Relaxed structures: HfZr3

The amount of Na in HfZr3 was varied, by putting it in place of one Zr atom in cells of 24, 16 and 8 atoms. In each cell the atoms and the lattice relaxed.

Na substituting for Zr in HfZr3 (P63/mmc), 5.56% Na, relaxed in PBEsol (Quantum ESPRESSO):
24
Lattice="6.3663 -0.0065 5.0792 -3.1867 5.5196 5.0766 -3.1775 -5.5167 5.0792" pbc="T T T"
Zr -0.037 -1.862 3.791
Zr -1.63 0.897 3.827
Na 1.587 0.915 3.809
Zr -3.225 -3.67 6.341
Hf 0.03 -3.64 6.333
Zr -1.578 -0.931 6.349
Zr 4.772 -0.909 6.347
Hf -3.206 1.827 6.347
Zr -0.019 1.896 6.346
Zr -1.553 4.553 6.348
Zr 1.577 -0.966 6.356
Hf 3.23 1.838 6.364
Zr 1.592 0.92 8.822
Zr 1.613 -4.625 8.871
Hf 3.17 -1.853 8.888
Hf -3.18 -1.795 8.868
Zr -0.009 -1.816 8.905
Zr -1.591 0.943 8.885
Hf 0.036 3.655 8.905
Zr 3.202 3.662 8.888
Zr -4.77 0.919 8.951
Zr -1.608 -0.932 11.426
Zr 1.6 -0.899 11.422
Zr 0.025 1.83 11.43

Na substituting for Zr in HfZr3 (P63/mmc), 8.33% Na, relaxed in PBEsol (Quantum ESPRESSO):
16
Lattice="6.3806 -0.0077 0 -3.197 5.5374 0 0 0 10.1098" pbc="T T T"
Hf 3.208 1.852 1.247
Zr 1.584 4.606 1.244
Zr -0.014 1.867 1.256
Zr -1.587 4.592 1.256
Na 1.589 0.918 3.791
Zr 4.773 0.874 3.791
Hf 0.021 3.704 3.791
Zr 3.143 3.697 3.791
Zr -0.014 1.867 6.327
Hf 3.208 1.852 6.335
Zr -1.587 4.592 6.327
Zr 1.584 4.606 6.338
Zr 1.597 0.922 8.846
Zr 4.779 0.923 8.846
Hf -0.008 3.687 8.846
Zr 3.189 3.678 8.846

Na substituting for Zr in HfZr3 (P63/mmc), 16.7% Na, relaxed in PBEsol (Quantum ESPRESSO):
8
Lattice="0 0 -5.0752 3.2003 -5.543 0 -3.1893 -5.5367 0" pbc="T T T"
Zr -0.041 -9.176 -3.806
Zr -1.567 -6.534 -3.806
Zr 1.598 -6.468 -3.806
Hf 0.073 -3.653 -3.806
Hf 0.039 -7.368 -1.269
Zr 1.587 -4.662 -1.269
Na -1.603 -4.621 -1.269
Zr -0.043 -1.837 -1.269
